Cu2FeO2F (P-3m1)

The starting structure is that of Li2NiO2F (P-3m1), with Ni replaced by Fe, and Li replaced by Cu.

VASP relaxed the atoms and the lattice in PBE+U, with PBE PAW potentials (O, F, Fe_pv, Cu), a 520 eV cutoff, Gaussian smearing of 0.05 eV, U = 5.3 eV on Fe d and 9×9×2 k-points along the computed cell's own vectors. r2SCAN was run once at that geometry, with no U, from the same starting spins. The spins are collinear and spin–orbit coupling is left out, so no moment has an orbital part. An atom's moment is the part within a sphere round it, so the atoms' moments needn't add up to the cell's. In a test, such moments on V to Ni lay typically 0.2 to 0.4 μB from measured ordered moments. In a test, a search of spin orders like the one below ended with antiparallel spins for three in four known antiferromagnets, and with parallel ones for seven in eight ferromagnets.

Computing times, on virtual CPUs of a shared Intel Xeon server
Method | k-points | Work | Runs | Total CPU time
PBE+U (VASP) | 9×9×2 | 1 cell of 12 atoms, relaxed | 10 | 13 h
r2SCAN (VASP) | 9×9×2 | 1 cell of 12 atoms, fixed geometry | 1 | 4 h
A total includes any relaxation, mostly from another method's geometry, and further runs for band edges, spin states, other properties or references, whose cells and meshes can differ.

A machine-learned potential finds that the relaxed structure, once disturbed, distorts and gains about 213 meV per atom or more. In a metal, r2SCAN tends to overstate moments. The PBE+U formation energy is against the pure elements, each relaxed by the same method but with no U on Fe. It includes the fitted corrections of Wang et al. (2021) that the Materials Project uses: −0.687 eV for each O, −0.462 eV for each F and −2.256 eV for each Fe. In a test on known compounds, such values lay typically 0.05 eV per atom from measured enthalpies, and over 0.18 in one case of ten. It doesn't show whether the crystal is stable against other compounds.

The crystal is trigonal (P-3m1). Its 12-atom cell in extended XYZ format, in Å:
12
Lattice="3.0294 0 0 -1.5147 2.6235 0 0 0 16.4052" pbc="T T T"
O 0 0 11.929
O 0 1.749 6.694
O 0 0 4.476
O 1.515 0.875 9.711
F 0 1.749 14.885
F 1.515 0.875 1.52
Fe 0 1.749 10.816
Fe 1.515 0.875 5.59
Cu 0 0 8.203
Cu 0 0 0
Cu 0 1.749 3.022
Cu 1.515 0.875 13.384

Spin moments in μB, in the same order of atoms:
PBE+U: 0.24 0.24 0.24 0.24 0.00 0.00 4.20 4.20 0.17 −0.04 0.09 0.09
r2SCAN: 0.29 0.30 0.29 0.30 0.00 0.00 4.02 4.02 0.20 −0.01 0.12 0.12

Property | Method and value
Net spin moment of the 12-atom cell | PBE+U gives 9.90 μB, r2SCAN gives 9.89 μB
Formation energy | PBE+U gives −1.055 eV/atom
Volume | PBE+U gives 10.87 Å³ per atom

In PBE+U the state given has parallel spins, and no gap or one of under 0.1 eV. Its spins started with sizes of 5 μB on Fe and 1 μB on Cu. The crystal was first relaxed from a start with parallel spins, and two other patterns of signs were then tried at that geometry. The first state is the one given. The nearest other had antiparallel spins that cancel, and lay 1 meV per atom of Fe above it. So small a difference leaves the true order open. The relaxation kept the symmetry of the atoms and their starting spins. Any distortions of under 0.02 Å were then averaged out.